Orthorhombic Fe6AlGa from first principles

This crystal was built from Fe3Ga (Fm-3m) by making a 3 + 3 superlattice of Ga and Al (110) planes.

Method
We optimised the atoms and lattice with plane-wave PBEsol in our DFT code, keeping the symmetry. We then ran the hybrid HSE06 (our DFT code) on the result. For comparison we relaxed it with the machine-learned potential PET-OMat-S.

Computing times, on virtual CPUs of a shared AMD EPYC server
Method | k-points | One run
PBEsol (our DFT code) | 7×5×3 | 2.2 min on 2 CPUs
r2SCAN (VASP) | 7×5×3 | not given
TASK (VASP) | 7×5×3 | not given
HSE06 (our DFT code) | 7×5×3 | 4.2 min on 16 CPUs
PET-OMat-S | n/a | under 1 s on 1 CPU
One run is the wall time to compute the 24-atom cell from scratch, at fixed geometry with those k-points, plus any analysis of its bands, orbitals and charges, which differs between methods.

HSE06 tends to make a metal's bands too wide and its moments too large, so a GGA is often nearer to measurement. The spins were started parallel, and another order may lie lower. The k-mesh alone can make changes of about 3% in the density of states, so its trend here is hardly resolved. A review of the runs doubts the formation energy from HSE06 (our DFT code), as the result may owe much to the strain of another method's geometry.

Structure
data_Fe6AlGa
_symmetry_space_group_name_H-M 'Pmmm'
_symmetry_Int_Tables_number 47
_cell_length_a 4.004
_cell_length_b 5.664
_cell_length_c 12.015
_cell_angle_alpha 90
_cell_angle_beta 90
_cell_angle_gamma 90
loop_
_atom_site_label
_atom_site_fract_x
_atom_site_fract_y
_atom_site_fract_z
Fe1 0 0 0.1657
Fe2 0 0 0.5
Fe3 0.5 0.5 0
Fe4 0.5 0.5 0.3325
Fe5 0.5 0.2498 0.1667
Fe6 0.5 0.2499 0.5
Fe7 0 0.25 0
Fe8 0 0.2503 0.3332
Al1 0 0.5 0.1664
Ga1 0 0.5 0.5
Al2 0.5 0 0
Ga2 0.5 0 0.3333

Properties
Property | Method and value
Formation energy (eV/atom) | PBEsol gives −0.155, PET-OMat-S gives −0.136
Spin moment per atom (μB) | PBEsol gives 1.45, HSE06 gives 2.05
Volume per atom (Å³) | PBEsol gives 11.35, PET-OMat-S gives 11.81
Bulk modulus (GPa) | PET-OMat-S gives 117

It has no band gap in PBEsol, and the states at the Fermi level are mainly Fe d. It has none in HSE06 either.

Stability
At 0 K, PET-OMat-S finds no imaginary vibration in a supercell of 48 atoms.